Relaxed structures: Au3In

The amount of Cd in Au3In was varied, by putting it in place of one In atom in cells of 32 and 16 atoms. In each cell the atoms and the lattice relaxed.

Cd substituting for In in Au3In (Pmmn), 12.5% Cd, relaxed in r2SCAN (VASP):
{"group": "Imm2", "cell": {"a": 9.545, "b": 11.865, "c": 10.384}, "sites": [["Au", "4c", 0.249, 0, 0.4186], ["Au", "4c", 0.2498, 0, 0.9178], ["Au", "4d", 0, 0.1263, 0.833], ["Au", "4d", 0, 0.1265, 0.3317], ["Au", "4d", 0, 0.2507, 0.5816], ["Au", "4d", 0, 0.2511, 0.0816], ["Au", "4d", 0, 0.3749, 0.3321], ["Au", "4d", 0, 0.3751, 0.8339], ["Au", "8e", 0.2497, 0.1242, 0.6675], ["Au", "8e", 0.2499, 0.1242, 0.1671], ["Cd", "2b", 0, 0.5, 0.0839], ["In", "2a", 0, 0, 0.0835], ["In", "2a", 0, 0, 0.5835], ["In", "2b", 0, 0.5, 0.5845], ["In", "8e", 0.2498, 0.2508, 0.9164]]}

Cd substituting for In in Au3In (Pmmn), 12.5% Cd, relaxed in PBEsol (VASP):
{"group": "Imm2", "cell": {"a": 9.525, "b": 11.61, "c": 10.317}, "sites": [["Au", "4c", 0.2499, 0, 0.9169], ["Au", "4c", 0.2499, 0, 0.4177], ["Au", "4d", 0, 0.126, 0.3317], ["Au", "4d", 0, 0.1261, 0.8322], ["Au", "4d", 0, 0.2504, 0.0825], ["Au", "4d", 0, 0.2505, 0.5826], ["Au", "4d", 0, 0.3745, 0.3317], ["Au", "4d", 0, 0.3746, 0.8332], ["Au", "8e", 0.2499, 0.3758, 0.1677], ["Au", "8e", 0.25, 0.3759, 0.6677], ["Cd", "2b", 0, 0.5, 0.0826], ["In", "2a", 0, 0, 0.0824], ["In", "2a", 0, 0, 0.5822], ["In", "2b", 0, 0.5, 0.5831], ["In", "8e", 0.2497, 0.2505, 0.9177]]}

Cd substituting for In in Au3In (Pmmn), 25% Cd, relaxed in r2SCAN (VASP):
{"group": "Fmm2", "cell": {"a": 9.555, "b": 11.64, "c": 10.549}, "sites": [["Au", "8c", 0, 0.1254, 0.5855], ["Au", "8c", 0, 0.126, 0.0794], ["Au", "8c", 0, 0.2493, 0.3322], ["Au", "8d", 0.2482, 0, 0.1673], ["Au", "16e", 0.2497, 0.1242, 0.4172], ["Cd", "4a", 0, 0, 0.8322], ["In", "4a", 0, 0, 0.3337], ["In", "8b", 0.25, 0.25, 0.1681]]}

Cd substituting for In in Au3In (Pmmn), 25% Cd, relaxed in PBEsol (VASP):
{"group": "Fmm2", "cell": {"a": 9.476, "b": 11.537, "c": 10.415}, "sites": [["Au", "8c", 0, 0.1256, 0.0796], ["Au", "8c", 0, 0.1258, 0.5839], ["Au", "8c", 0, 0.2494, 0.3325], ["Au", "8d", 0.2492, 0, 0.1673], ["Au", "16e", 0.25, 0.1242, 0.9179], ["Cd", "4a", 0, 0, 0.8313], ["In", "4a", 0, 0, 0.3327], ["In", "8b", 0.25, 0.25, 0.1687]]}
